Relaxed structures: RuRh2Co2

Films of RuRh2Co2 with (110) faces were cut to different thicknesses. Each has the bulk's composition, and bare surfaces. Indices refer to the conventional cell of the ordered crystal (I4/mmm). The in-plane lattice was held at the bulk's, and all atoms relaxed.

The (110) surface of RuRh2Co2 (I4/mmm), 3.7 Å film, spin-polarized, relaxed in PBEsol (Quantum ESPRESSO):
10
Lattice="3.7283 0 0 -1.8642 8.8975 0 0 0 14.8628" pbc="T T F"
Rh 0 1.971 6.522
Rh 1.864 6.927 6.522
Co 1.864 3.722 6.568
Co 0 5.176 6.568
Ru 1.864 0 6.718
Ru 0 0 8.145
Rh 1.864 1.971 8.341
Co 0 3.722 8.294
Co 1.864 5.176 8.294
Rh 0 6.927 8.341

The (110) surface of RuRh2Co2 (I4/mmm), 5.6 Å film, spin-polarized, relaxed in PBEsol (Quantum ESPRESSO):
15
Lattice="3.7283 0 0 -1.8642 8.8975 0 0 0 16.7256" pbc="T T F"
Rh 0 1.871 6.508
Rh 1.864 7.026 6.508
Ru 1.864 0 6.578
Co 1.864 3.728 6.644
Co 0 5.17 6.644
Ru 0 0 8.363
Rh 1.864 1.876 8.363
Co 0 3.641 8.363
Co 1.864 5.256 8.363
Rh 0 7.022 8.363
Ru 1.864 0 10.148
Co 1.864 3.728 10.082
Co 0 5.17 10.082
Rh 0 1.871 10.218
Rh 1.864 7.026 10.218

The (110) surface of RuRh2Co2 (I4/mmm), 7.5 Å film, spin-polarized, relaxed in PBEsol (Quantum ESPRESSO):
20
Lattice="3.7283 0 0 -1.8642 8.8975 0 0 0 18.5883" pbc="T T F"
Ru 1.864 0 6.544
Rh 0 1.947 6.511
Rh 1.864 6.951 6.511
Co 1.864 3.733 6.691
Co 0 5.164 6.691
Ru 0 0 8.196
Rh 1.864 1.835 8.344
Rh 0 7.062 8.344
Co 0 3.642 8.415
Co 1.864 5.256 8.415
Rh 0 1.835 10.244
Co 1.864 3.642 10.173
Co 0 5.256 10.173
Rh 1.864 7.062 10.244
Ru 1.864 0 10.393
Co 0 3.733 11.897
Co 1.864 5.164 11.897
Ru 0 0 12.044
Rh 1.864 1.947 12.077
Rh 0 6.951 12.077
